Relaxed structures: GaAl2As2P

Films of GaAl2As2P with (11-20) faces were cut to different thicknesses. Each has the bulk's composition, and bare surfaces. Indices refer to the conventional cell of the ordered crystal (P3m1). The in-plane lattice was held at the bulk's, and all atoms relaxed.

The (11-20) surface of GaAl2As2P (P3m1), 4.0 Å film, relaxed in r2SCAN:
12
Lattice="9.711 0 0 0 6.869 0 0 0 14.9807" pbc="T T F"
As 5.551 0.956 6.234
As 2.296 3.272 6.242
P 8.767 5.536 6.417
Ga 3.357 1.311 7.196
Al 0.109 3.631 7.234
Al 6.626 5.901 7.246
Al 0.109 0.196 7.747
Al 6.626 2.467 7.734
Ga 3.357 4.746 7.785
P 8.767 2.102 8.564
As 5.551 4.39 8.747
As 2.296 6.707 8.739

The (11-20) surface of GaAl2As2P (P3m1), 5.9 Å film, relaxed in r2SCAN:
18
Lattice="9.711 0 0 0 6.869 0 0 0 16.9613" pbc="T T F"
As 2.402 3.458 6.235
As 5.715 1.167 6.251
P 8.891 5.696 6.396
Ga 3.37 1.323 6.833
Al 0.074 3.607 6.897
Al 6.632 5.888 6.868
Al 6.403 2.08 8.481
P 8.806 2.134 8.481
Ga 3.064 4.375 8.481
As 5.55 4.403 8.481
As 2.302 6.726 8.481
Al 9.535 6.693 8.481
Ga 3.37 1.323 10.128
Al 0.074 3.607 10.064
Al 6.632 5.888 10.093
P 8.891 5.696 10.565
As 5.715 1.167 10.711
As 2.402 3.458 10.726

The (11-20) surface of GaAl2As2P (P3m1), 7.9 Å film, relaxed in r2SCAN:
24
Lattice="9.711 0 0 0 6.869 0 0 0 18.942" pbc="T T F"
As 5.702 1.163 6.211
As 2.411 3.464 6.217
P 8.899 5.701 6.406
Ga 3.393 1.37 6.923
Al 0.124 3.655 7.015
Al 6.663 5.943 6.958
Al 6.441 2.155 8.339
Ga 3.15 4.46 8.351
Al 9.576 6.764 8.393
P 8.827 2.18 8.53
As 5.607 4.459 8.531
As 2.328 6.77 8.52
As 5.607 1.024 10.411
As 2.328 3.336 10.422
P 8.827 5.615 10.412
Al 9.576 3.33 10.549
Ga 3.15 1.025 10.591
Al 6.441 5.59 10.602
Al 0.124 0.221 11.927
Al 6.663 2.509 11.984
Ga 3.393 4.804 12.019
P 8.899 2.266 12.536
As 2.411 0.029 12.725
As 5.702 4.597 12.731
